Crystal record: InGa2Al2AsP4 (Cm)

This crystal was built from InGa2Al2As5 (Cm; itself made from GaAs by substitution) by replacing 80% of the As by P in an ordered pattern.

PBE: plane-wave DFT (Quantum ESPRESSO), gave the structure
HSE06@PBE: hybrid DFT (GPAW), at the PBE geometry
MACE-MPA-0: machine-learned potential, relaxed for itself

Computing times, on virtual CPUs of a shared server
Method | k-points | One run
PBE (Quantum ESPRESSO) | 7×7×7 | 3.3 min on 16 CPUs
r2SCAN (VASP) | 7×7×7 | not given
HSE06@PBE (GPAW) | 4×4×4 | not given
MACE-MPA-0 | n/a | under 1 s on 1 CPU
One run is the wall time to compute the 10-atom cell from scratch, at fixed geometry with those k-points, plus any analysis of its bands, orbitals and charges, which differs between methods.

The formation energy's elemental references include orthorhombic P.

The crystal is monoclinic, Cm (No. 8), with a = 13.208 Å, b = 3.984 Å, c = 9.762 Å, β = 119.4°. Its sites are Al 2a (0.1952, 0, 0.795), 2a (0.7983, 0, 0.194); Ga 2a (0.3988, 0, 0.599), 2a (0.6095, 0, 0.411); P 2a (0.2042, 0, 0.557), 2a (0.6103, 0, 0.168), 2a (0.7854, 0, 0.942), 2a (0.9977, 0, 0.738); As 2a (0.4026, 0, 0.347); In 2a (0.9979, 0, 0.001). In has 4 P at 2.54 to 2.57 Å; Ga has 1 As at 2.49 and 3 P at 2.38 to 2.41 Å.

Property | PBE | HSE06@PBE | MACE-MPA-0
Band gap (eV) | 1.47 | 2.21 | n/a
Formation energy (eV/atom) | −0.442 | n/a | −0.442
Volume per atom (Å³) | 22.39 | n/a | 22.40
Bulk modulus (GPa) | n/a | n/a | 83

In PBE the gap is direct; the valence edge is mainly P p and As p; the conduction edge is mainly P s and Ga s.

At 0 K, MACE-MPA-0 finds no imaginary vibration in a supercell of 40 atoms. Its PBE energy of mixing from InGa2Al2As5 and InGa2Al2P5 in the Cm structure is +5 meV/atom.